Relaxed structures: MnCoAlSi

In MnCoAlSi, one Si atom in 8 was replaced by Ge, As or Bi. All runs used one cell of 32 atoms, in which the atoms and the lattice relaxed.

MnCoAlSi (F-43m), relaxed in PBEsol (GPAW):
{"group": "F-43m", "cell": {"a": 5.599}, "sites": [["Al", "4b", 0, 0, 0.5], ["Co", "4d", 0.25, 0.25, 0.75], ["Mn", "4c", 0.25, 0.25, 0.25], ["Si", "4a", 0, 0, 0]]}

Ge substituting for Si in MnCoAlSi (F-43m), 1 in 8, relaxed in PBEsol (GPAW):
{"group": "F-43m", "cell": {"a": 11.225}, "sites": [["Al", "4c", 0.25, 0.25, 0.25], ["Al", "4d", 0.25, 0.25, 0.75], ["Al", "24f", 0, 0, 0.2512], ["Co", "16e", 0.1251, 0.1251, 0.6251], ["Co", "16e", 0.1262, 0.1262, 0.1262], ["Ge", "4a", 0, 0, 0], ["Mn", "16e", 0.125, 0.125, 0.375], ["Mn", "16e", 0.1257, 0.1257, 0.8743], ["Si", "4b", 0, 0, 0.5], ["Si", "24g", 0.0001, 0.25, 0.75]]}

As substituting for Si in MnCoAlSi (F-43m), 1 in 8, relaxed in PBEsol (GPAW):
{"group": "F-43m", "cell": {"a": 11.222}, "sites": [["Al", "4c", 0.25, 0.25, 0.25], ["Al", "4d", 0.25, 0.25, 0.75], ["Al", "24f", 0, 0, 0.2532], ["As", "4a", 0, 0, 0], ["Co", "16e", 0.1257, 0.1257, 0.6257], ["Co", "16e", 0.126, 0.126, 0.126], ["Mn", "16e", 0.1239, 0.1239, 0.8761], ["Mn", "16e", 0.1252, 0.1252, 0.3748], ["Si", "4b", 0, 0, 0.5], ["Si", "24g", 0.0002, 0.25, 0.75]]}

Bi substituting for Si in MnCoAlSi (F-43m), 1 in 8, relaxed in PBEsol (GPAW):
{"group": "F-43m", "cell": {"a": 11.332}, "sites": [["Al", "4c", 0.25, 0.25, 0.25], ["Al", "4d", 0.25, 0.25, 0.75], ["Al", "24f", 0, 0, 0.2557], ["Bi", "4a", 0, 0, 0], ["Co", "16e", 0.1252, 0.1252, 0.6252], ["Co", "16e", 0.1295, 0.1295, 0.1295], ["Mn", "16e", 0.1253, 0.1253, 0.3747], ["Mn", "16e", 0.1289, 0.1289, 0.8711], ["Si", "4b", 0, 0, 0.5], ["Si", "24g", 0.0001, 0.25, 0.25]]}
